ScTl5S4 (C2/m)

The starting structure is a calculated one from the Alexandria database (agm003656869).

Method
Our DFT code relaxed the cell in r2SCAN+rVV10, with our DFT code's soft PAW datasets, plane waves to 500 eV, Gaussian smearing of 0.02 eV. That geometry also served for the hybrid HSE06 (our DFT code).

Computing times, on virtual CPUs of a shared AMD EPYC server
Method | k-points | One run
r2SCAN+rVV10 (our DFT code) | 6×3×6 | 65 s on 1 CPU
r2SCAN+rVV10 (VASP) | 6×3×6 | not given
GLLB-SC (GPAW) | 6×3×6 | not given
TASK (VASP) | 6×3×6 | not given
HSE06 (our DFT code) | 4×2×4 | 47 s on 2 CPUs
One run is the wall time to compute the 10-atom cell from scratch, at fixed geometry with those k-points, plus any analysis of its bands, orbitals and charges, which differs between methods. Semilocal runs correct the energies, forces and stresses of HSE06 (our DFT code) for a coarse k-mesh, and a single run's time leaves them out.

Spin-orbit coupling is left out of the properties listed below, though the crystal holds Tl. The formation energy's elemental references include the S8 molecule. The HSE06 k-mesh is coarse, which can put its gap about 0.05 eV off.

Structure
The crystal is monoclinic (C2/m). Its primitive cell in JSON:
{"lattice_angstrom": [[0.0, 3.8948, 0.0], [-2.4571, 0.0, 7.8867], [8.8384, -1.9474, -0.1182]], "species": ["S", "S", "S", "S", "Sc", "Tl", "Tl", "Tl", "Tl", "Tl"], "fractional": [[0.1532, 0.5378, 0.3064], [0.8468, 0.4622, 0.6936], [0.4792, 0.2783, 0.9583], [0.5208, 0.7217, 0.0417], [0.0, 0.5, 0.0], [0.0, 0.0, 0.0], [0.3125, 0.1881, 0.625], [0.6875, 0.8119, 0.375], [0.3435, 0.7064, 0.6871], [0.6565, 0.2936, 0.3129]]}

Stability
At 0 K, rVV10 in our DFT code finds a vibration that is very soft or unstable.

Properties
Band gap (eV): r2SCAN+rVV10 gives 0.53, HSE06 gives 0.78
Formation energy (eV/atom): r2SCAN+rVV10 gives −0.918
Volume per atom (Å³): r2SCAN+rVV10 gives 27.04

In r2SCAN+rVV10 the gap is indirect; the valence edge is mainly S p and Tl s; the conduction edge is mainly Tl p. TASK in the program VASP disagrees on the band gap, giving 1.37 eV. GLLB-SC in the program GPAW disagrees on the band gap, giving 1.17 eV.